Relaxed structures: Ga5Al2P4As3

In Ga5Al2P4As3, one Al atom in 6 (next to 1 As and 3 P) was replaced by Si, Ge or Cd. All runs used one cell of 42 atoms, in which the atoms and the lattice relaxed.

Ga5Al2P4As3 (R3m), relaxed in PBEsol:
{"group": "R3m", "cell": {"a": 3.916, "c": 67.186}, "sites": [["Al", "3a", 0, 0, 0.5729], ["Al", "3a", 0, 0, 0.9993], ["As", "3a", 0, 0, 0.0358], ["As", "3a", 0, 0, 0.1776], ["As", "3a", 0, 0, 0.8934], ["Ga", "3a", 0, 0, 0.1412], ["Ga", "3a", 0, 0, 0.2861], ["Ga", "3a", 0, 0, 0.4282], ["Ga", "3a", 0, 0, 0.7153], ["Ga", "3a", 0, 0, 0.857], ["P", "3a", 0, 0, 0.3213], ["P", "3a", 0, 0, 0.4634], ["P", "3a", 0, 0, 0.6081], ["P", "3a", 0, 0, 0.7503]]}

Ga5Al2P4As3 (R3m), relaxed in r2SCAN+D3(BJ)-ATM:
{"group": "R3m", "cell": {"a": 3.909, "c": 67.057}, "sites": [["Al", "3a", 0, 0, 0.0007], ["Al", "3a", 0, 0, 0.4272], ["As", "3a", 0, 0, 0.1066], ["As", "3a", 0, 0, 0.8223], ["As", "3a", 0, 0, 0.9643], ["Ga", "3a", 0, 0, 0.1429], ["Ga", "3a", 0, 0, 0.2847], ["Ga", "3a", 0, 0, 0.5718], ["Ga", "3a", 0, 0, 0.7139], ["Ga", "3a", 0, 0, 0.8587], ["P", "3a", 0, 0, 0.2497], ["P", "3a", 0, 0, 0.392], ["P", "3a", 0, 0, 0.5366], ["P", "3a", 0, 0, 0.6786]]}

Ga5Al2P4As3 (R3m), relaxed in HSE06:
{"group": "R3m", "cell": {"a": 3.931, "c": 67.416}, "sites": [["Al", "3a", 0, 0, 0.0008], ["Al", "3a", 0, 0, 0.4271], ["As", "3a", 0, 0, 0.1065], ["As", "3a", 0, 0, 0.8222], ["As", "3a", 0, 0, 0.9643], ["Ga", "3a", 0, 0, 0.1429], ["Ga", "3a", 0, 0, 0.2848], ["Ga", "3a", 0, 0, 0.5718], ["Ga", "3a", 0, 0, 0.7139], ["Ga", "3a", 0, 0, 0.8587], ["P", "3a", 0, 0, 0.2498], ["P", "3a", 0, 0, 0.392], ["P", "3a", 0, 0, 0.5366], ["P", "3a", 0, 0, 0.6786]]}

Si substituting for Al (next to 1 As and 3 P) in Ga5Al2P4As3 (R3m), 1 in 6, relaxed in r2SCAN:
42
Lattice="0.0012 6.8045 -0.0003 5.8934 -3.4012 -0.0003 -1.9633 -1.1335 -22.2685" pbc="T T T"
Al 1.967 -1.133 -22.231
Al 0.002 2.27 -22.231
Si 3.931 2.269 -22.149
P -0.031 -0.018 -21.513
P 3.93 0.039 -21.512
P 1.999 3.384 -21.512
Ga -0.015 -0.009 -19.131
Ga 3.931 0.02 -19.131
Ga 1.982 3.394 -19.131
P 3.93 -2.257 -18.397
P 1.957 1.13 -18.397
P 0.01 4.532 -18.397
Al 3.93 -2.262 -16.025
Al 1.962 1.133 -16.025
Al 0.006 4.535 -16.025
As 1.965 -1.133 -15.174
As 0.001 2.268 -15.174
As 3.931 2.27 -15.185
Ga 1.965 -1.133 -12.725
Ga 0.002 2.268 -12.725
Ga 3.932 2.27 -12.732
As 0 0 -11.874
As 3.93 0.002 -11.88
As 1.967 3.402 -11.88
Ga 0 0 -9.421
Ga 3.93 0.002 -9.429
Ga 1.967 3.403 -9.429
P 3.926 -2.265 -8.676
P 1.968 1.136 -8.676
P 0.002 4.533 -8.676
Ga 3.926 -2.264 -6.313
Ga 1.97 1.137 -6.314
Ga 0.002 4.532 -6.313
P 1.954 -1.127 -5.559
P 0.001 2.256 -5.559
P 3.942 2.276 -5.56
Ga 1.967 -1.135 -3.207
Ga 0.001 2.271 -3.207
Ga 3.927 2.267 -3.207
As 3.93 0 -2.384
As 1.965 3.403 -2.384
As 0 0 -2.286

Si substituting for Al (next to 1 As and 3 P) in Ga5Al2P4As3 (R3m), 1 in 6, relaxed in PBEsol:
42
Lattice="0.0017 6.7973 0.0001 5.8875 -3.3972 0.0001 -1.9635 -1.1336 -22.2426" pbc="T T T"
Al 1.964 -1.133 -22.201
Al 0.001 2.267 -22.201
Si 3.926 2.267 -22.155
P -0.047 -0.027 -21.483
P 3.925 0.056 -21.481
P 2.011 3.371 -21.481
Ga -0.019 -0.011 -19.1
Ga 3.926 0.023 -19.099
Ga 1.983 3.388 -19.099
P 3.925 -2.251 -18.379
P 1.951 1.126 -18.379
P 0.013 4.524 -18.379
Al 3.925 -2.258 -16.007
Al 1.958 1.131 -16.006
Al 0.007 4.528 -16.007
As 3.927 2.267 -15.166
As 1.962 -1.132 -15.149
As 0 2.265 -15.149
Ga 1.961 -1.132 -12.701
Ga 0 2.264 -12.701
Ga 3.927 2.267 -12.713
As -0.002 -0.001 -11.853
As 3.925 0.003 -11.858
As 1.965 3.398 -11.858
Ga -0.001 -0.001 -9.4
Ga 3.925 0.002 -9.409
Ga 1.964 3.399 -9.409
P 3.921 -2.263 -8.665
P 1.965 1.134 -8.665
P 0.001 4.527 -8.665
Ga 3.92 -2.262 -6.307
Ga 1.968 1.136 -6.307
Ga 0.001 4.525 -6.307
P 1.951 -1.126 -5.561
P 0 2.253 -5.561
P 3.937 2.273 -5.561
Ga 1.967 -1.135 -3.215
Ga 0 2.271 -3.215
Ga 3.92 2.263 -3.216
As 3.925 0 -2.382
As 1.963 3.399 -2.382
As -0.001 -0.001 -2.307

Si substituting for Al (next to 1 As and 3 P) in Ga5Al2P4As3 (R3m), 1 in 6, relaxed in r2SCAN+D3(BJ)-ATM:
42
Lattice="0.0017 6.7765 -0.0005 5.8695 -3.3867 -0.0005 -1.9541 -1.1282 -22.1919" pbc="T T T"
Al 1.961 -1.128 -22.151
Al 0.004 2.262 -22.151
Si 3.917 2.261 -22.062
P -0.027 -0.016 -21.439
P 3.915 0.038 -21.439
P 1.99 3.372 -21.439
Ga -0.013 -0.008 -19.067
Ga 3.916 0.021 -19.067
Ga 1.976 3.381 -19.067
P 3.915 -2.247 -18.337
P 1.951 1.126 -18.337
P 0.012 4.514 -18.337
Al 3.915 -2.252 -15.974
Al 1.956 1.129 -15.974
Al 0.007 4.517 -15.974
As 1.958 -1.128 -15.123
As 0.002 2.26 -15.123
As 3.916 2.261 -15.135
Ga 1.958 -1.127 -12.685
Ga 0.003 2.259 -12.685
Ga 3.917 2.262 -12.693
As 0.001 0 -11.835
As 3.915 0.003 -11.841
As 1.961 3.389 -11.841
Ga 0 0 -9.392
Ga 3.915 0.002 -9.401
Ga 1.96 3.389 -9.401
P 3.911 -2.255 -8.646
P 1.961 1.132 -8.647
P 0.003 4.514 -8.646
Ga 3.91 -2.254 -6.292
Ga 1.963 1.133 -6.292
Ga 0.003 4.513 -6.292
P 1.946 -1.122 -5.537
P 0.002 2.246 -5.537
P 3.927 2.267 -5.537
Ga 1.957 -1.128 -3.19
Ga 0.002 2.259 -3.19
Ga 3.914 2.26 -3.19
As 3.914 0 -2.374
As 1.957 3.39 -2.374
As 0 0 -2.27

Ge substituting for Al (next to 1 As and 3 P) in Ga5Al2P4As3 (R3m), 1 in 6, spin-polarized, relaxed in r2SCAN:
42
Lattice="-0.0002 6.8146 0.0001 5.9015 -3.4075 0.0001 -1.9679 -1.1362 -22.3822" pbc="T T T"
Al 1.968 -1.136 -22.34
Al 0 2.272 -22.34
Ge 3.934 2.271 -22.265
P 3.934 -0.077 -21.579
P 0.066 0.038 -21.581
P 1.9 3.446 -21.579
Ga 0.007 0.004 -19.214
Ga 3.933 -0.01 -19.213
Ga 1.958 3.411 -19.213
P 3.933 -2.279 -18.455
P 1.972 1.138 -18.455
P -0.007 4.546 -18.455
Al 3.934 -2.275 -16.085
Al 1.969 1.137 -16.084
Al -0.003 4.544 -16.085
As 1.967 -1.136 -15.239
As -0.001 2.271 -15.239
As 3.934 2.271 -15.231
Ga 1.967 -1.136 -12.789
Ga 0 2.271 -12.789
Ga 3.934 2.271 -12.783
As 0.001 0 -11.938
As 3.934 -0.001 -11.939
As 1.966 3.408 -11.939
Ga 0 0 -9.487
Ga 3.934 -0.001 -9.488
Ga 1.966 3.407 -9.488
P 3.933 -2.272 -8.733
P 1.967 1.136 -8.733
P -0.001 4.542 -8.733
Ga 3.933 -2.271 -6.368
Ga 1.968 1.136 -6.368
Ga 0 4.542 -6.368
P 1.963 -1.134 -5.611
P 0 2.267 -5.611
P 3.938 2.274 -5.61
Ga 1.974 -1.14 -3.252
Ga 0 2.279 -3.252
Ga 3.927 2.267 -3.252
As 0 0 -2.39
As 3.934 0 -2.402
As 1.967 3.407 -2.402

Ge substituting for Al (next to 1 As and 3 P) in Ga5Al2P4As3 (R3m), 1 in 6, spin-polarized, relaxed in PBEsol:
42
Lattice="-0.0008 6.8015 0.0003 5.8899 -3.4014 0.0003 -1.9645 -1.1342 -22.3401" pbc="T T T"
Al 1.964 -1.135 -22.299
Al -0.001 2.268 -22.299
Ge 3.925 2.266 -22.223
P 3.927 -0.067 -21.539
P 0.056 0.033 -21.542
P 1.905 3.434 -21.539
Ga 0.004 0.002 -19.179
Ga 3.924 -0.009 -19.177
Ga 1.954 3.403 -19.177
P 3.925 -2.275 -18.429
P 1.966 1.135 -18.429
P -0.008 4.536 -18.429
Al 3.926 -2.271 -16.061
Al 1.964 1.134 -16.061
Al -0.004 4.535 -16.061
As 1.963 -1.134 -15.208
As -0.001 2.267 -15.208
As 3.925 2.266 -15.2
Ga 1.962 -1.134 -12.763
Ga -0.001 2.266 -12.763
Ga 3.926 2.266 -12.757
As 0.001 0 -11.91
As 3.926 -0.002 -11.911
As 1.961 3.401 -11.911
Ga -0.001 0 -9.462
Ga 3.925 -0.002 -9.464
Ga 1.961 3.4 -9.464
P 3.924 -2.268 -8.713
P 1.963 1.134 -8.713
P -0.002 4.533 -8.713
Ga 3.925 -2.267 -6.353
Ga 1.964 1.134 -6.353
Ga -0.001 4.533 -6.353
P 1.958 -1.131 -5.602
P -0.001 2.262 -5.602
P 3.931 2.269 -5.601
Ga 1.969 -1.137 -3.249
Ga 0 2.274 -3.249
Ga 3.92 2.263 -3.248
As 0 0 -2.382
As 3.927 0 -2.4
As 1.963 3.401 -2.4

Ge substituting for Al (next to 1 As and 3 P) in Ga5Al2P4As3 (R3m), 1 in 6, spin-polarized, relaxed in r2SCAN+D3(BJ)-ATM:
42
Lattice="-0.0004 6.7893 0.0001 5.8795 -3.3949 0.0001 -1.9601 -1.1317 -22.2953" pbc="T T T"
Al 1.961 -1.132 -22.257
Al 0 2.264 -22.257
Ge 3.919 2.263 -22.17
P 3.92 -0.076 -21.499
P 0.066 0.038 -21.5
P 1.894 3.433 -21.499
Ga 0.007 0.004 -19.141
Ga 3.919 -0.01 -19.14
Ga 1.951 3.399 -19.14
P 3.919 -2.271 -18.387
P 1.965 1.134 -18.387
P -0.007 4.529 -18.387
Al 3.919 -2.267 -16.024
Al 1.962 1.133 -16.024
Al -0.003 4.528 -16.024
As 1.96 -1.132 -15.181
As 0 2.263 -15.181
As 3.919 2.263 -15.172
Ga 1.96 -1.132 -12.74
Ga 0 2.263 -12.74
Ga 3.92 2.263 -12.734
As 0.001 0.001 -11.891
As 3.919 -0.001 -11.892
As 1.959 3.395 -11.892
Ga 3.919 -0.001 -9.45
Ga 1.958 3.395 -9.45
Ga 0 0 -9.448
P 3.918 -2.263 -8.699
P 1.961 1.132 -8.698
P -0.001 4.525 -8.699
Ga 3.918 -2.263 -6.342
Ga 1.961 1.132 -6.342
Ga 0 4.525 -6.342
P 1.955 -1.129 -5.588
P 0 2.258 -5.588
P 3.924 2.266 -5.588
Ga 1.965 -1.134 -3.237
Ga 0 2.269 -3.237
Ga 3.914 2.26 -3.237
As 0 0 -2.37
As 3.92 0 -2.394
As 1.96 3.395 -2.394

Cd substituting for Al (next to 1 As and 3 P) in Ga5Al2P4As3 (R3m), 1 in 6, relaxed in r2SCAN:
42
Lattice="0.0003 6.8218 -0.0016 5.908 -3.4107 -0.0016 -1.9605 -1.1319 -22.4707" pbc="T T T"
Al 1.978 -1.133 -22.372
Al 0.008 2.28 -22.372
Cd 3.948 2.279 -22.371
P 3.948 -0.119 -21.618
P 0.118 0.068 -21.617
P 1.87 3.478 -21.618
Ga 0.026 0.015 -19.277
Ga 3.945 -0.02 -19.278
Ga 1.955 3.427 -19.278
P 3.945 -2.288 -18.495
P 1.991 1.15 -18.496
P -0.009 4.561 -18.495
Al 3.944 -2.278 -16.137
Al 1.981 1.143 -16.137
Al -0.001 4.555 -16.137
As 1.975 -1.134 -15.287
As 0.006 2.277 -15.287
As 3.944 2.277 -15.27
Ga 1.974 -1.135 -12.843
Ga 0.004 2.277 -12.843
Ga 3.942 2.276 -12.83
As 0.006 0.004 -11.992
As 3.943 0.001 -11.989
As 1.972 3.415 -11.989
Ga 0.005 0.003 -9.54
Ga 3.942 0.001 -9.535
Ga 1.972 3.414 -9.535
P 3.945 -2.274 -8.791
P 1.972 1.138 -8.79
P 0.003 4.553 -8.791
Ga 3.947 -2.275 -6.417
Ga 1.969 1.137 -6.416
Ga 0.004 4.556 -6.417
P 1.982 -1.14 -5.673
P 0.004 2.287 -5.673
P 3.934 2.271 -5.673
Ga 1.977 -1.139 -3.3
Ga 0.002 2.281 -3.3
Ga 3.935 2.272 -3.299
As 0.003 0.002 -2.518
As 3.941 0.001 -2.407
As 1.972 3.413 -2.407

Cd substituting for Al (next to 1 As and 3 P) in Ga5Al2P4As3 (R3m), 1 in 6, relaxed in PBEsol:
42
Lattice="0.0003 6.8068 -0.0017 5.895 -3.4031 -0.0017 -1.9553 -1.1289 -22.423" pbc="T T T"
Al 1.975 -1.129 -22.323
Al 0.009 2.275 -22.323
Cd 3.94 2.275 -22.323
P 3.94 -0.104 -21.579
P 0.106 0.061 -21.578
P 1.88 3.464 -21.579
Ga 0.027 0.016 -19.24
Ga 3.937 -0.019 -19.242
Ga 1.952 3.419 -19.242
P 3.938 -2.283 -18.468
P 1.988 1.148 -18.468
P -0.008 4.551 -18.468
Al 3.937 -2.273 -16.112
Al 1.978 1.142 -16.113
Al 0 4.546 -16.112
As 1.972 -1.131 -15.255
As 0.007 2.273 -15.255
As 3.937 2.273 -15.235
Ga 1.97 -1.132 -12.815
Ga 0.005 2.273 -12.815
Ga 3.934 2.271 -12.801
As 0.007 0.004 -11.961
As 3.935 0 -11.957
As 1.968 3.408 -11.957
Ga 0.005 0.003 -9.513
Ga 3.934 0.001 -9.508
Ga 1.968 3.406 -9.508
P 3.936 -2.269 -8.768
P 1.968 1.136 -8.768
P 0.003 4.543 -8.768
Ga 3.939 -2.27 -6.4
Ga 1.964 1.134 -6.399
Ga 0.004 4.546 -6.4
P 1.978 -1.137 -5.661
P 0.004 2.281 -5.661
P 3.926 2.267 -5.66
Ga 1.97 -1.135 -3.294
Ga 0.002 2.274 -3.294
Ga 3.928 2.268 -3.293
As 0.003 0.002 -2.496
As 3.932 0.001 -2.4
As 1.967 3.405 -2.4

Cd substituting for Al (next to 1 As and 3 P) in Ga5Al2P4As3 (R3m), 1 in 6, relaxed in r2SCAN+D3(BJ)-ATM:
42
Lattice="0.0003 6.7972 -0.0016 5.8866 -3.3984 -0.0016 -1.9532 -1.1277 -22.3892" pbc="T T T"
Al 1.971 -1.128 -22.293
Al 0.008 2.271 -22.293
Cd 3.934 2.271 -22.291
P 3.934 -0.118 -21.541
P 0.117 0.068 -21.54
P 1.864 3.466 -21.541
Ga 0.026 0.015 -19.207
Ga 3.931 -0.02 -19.208
Ga 1.948 3.414 -19.208
P 3.931 -2.28 -18.429
P 1.984 1.146 -18.43
P -0.009 4.544 -18.429
Al 3.93 -2.27 -16.079
Al 1.974 1.139 -16.079
Al -0.001 4.538 -16.079
As 1.968 -1.13 -15.231
As 0.006 2.269 -15.231
As 3.93 2.269 -15.213
Ga 1.967 -1.131 -12.796
Ga 0.004 2.269 -12.796
Ga 3.928 2.268 -12.783
As 0.007 0.004 -11.947
As 3.929 0 -11.944
As 1.965 3.402 -11.944
Ga 0.005 0.003 -9.505
Ga 3.928 0.001 -9.499
Ga 1.965 3.401 -9.499
P 3.931 -2.266 -8.759
P 1.965 1.134 -8.758
P 0.003 4.537 -8.759
Ga 3.933 -2.267 -6.393
Ga 1.961 1.132 -6.393
Ga 0.004 4.54 -6.393
P 1.975 -1.136 -5.653
P 0.004 2.279 -5.653
P 3.92 2.263 -5.653
Ga 1.97 -1.135 -3.288
Ga 0.002 2.273 -3.288
Ga 3.921 2.264 -3.287
As 0.003 0.002 -2.508
As 3.927 0.001 -2.398
As 1.965 3.4 -2.398

Cd substituting for Al (next to 1 As and 3 P) in Ga5Al2P4As3 (R3m), 1 in 6, relaxed in HSE06:
42
Lattice="0.0007 6.8252 -0.0002 5.9112 -3.412 -0.0002 -1.9696 -1.1371 -22.5856" pbc="T T T"
Al 1.972 -1.137 -22.476
Al 0.002 2.276 -22.476
Cd 3.943 2.276 -22.478
P 3.942 -0.127 -21.714
P 0.111 0.064 -21.714
P 1.861 3.477 -21.714
Ga 0.025 0.014 -19.369
Ga 3.942 -0.026 -19.369
Ga 1.949 3.427 -19.369
P 3.942 -2.294 -18.581
P 1.989 1.148 -18.581
P -0.016 4.561 -18.581
Al 3.942 -2.282 -16.226
Al 1.978 1.142 -16.226
Al -0.005 4.555 -16.226
As 1.972 -1.137 -15.365
As 0.001 2.276 -15.365
As 3.942 2.276 -15.344
Ga 1.972 -1.137 -12.916
Ga 0.001 2.277 -12.916
Ga 3.941 2.275 -12.902
As 0.002 0.001 -12.051
As 3.941 -0.002 -12.046
As 1.969 3.414 -12.046
Ga 0.001 0.001 -9.593
Ga 3.941 -0.001 -9.585
Ga 1.97 3.414 -9.585
P 3.943 -2.277 -8.835
P 1.968 1.137 -8.835
P 0 4.554 -8.835
Ga 3.946 -2.278 -6.457
Ga 1.965 1.135 -6.458
Ga 0 4.556 -6.457
P 1.98 -1.143 -5.705
P 0 2.287 -5.705
P 3.931 2.269 -5.704
Ga 1.974 -1.139 -3.332
Ga 0.001 2.279 -3.332
Ga 3.938 2.274 -3.331
As 0 0 -2.515
As 3.941 0 -2.406
As 1.971 3.413 -2.406
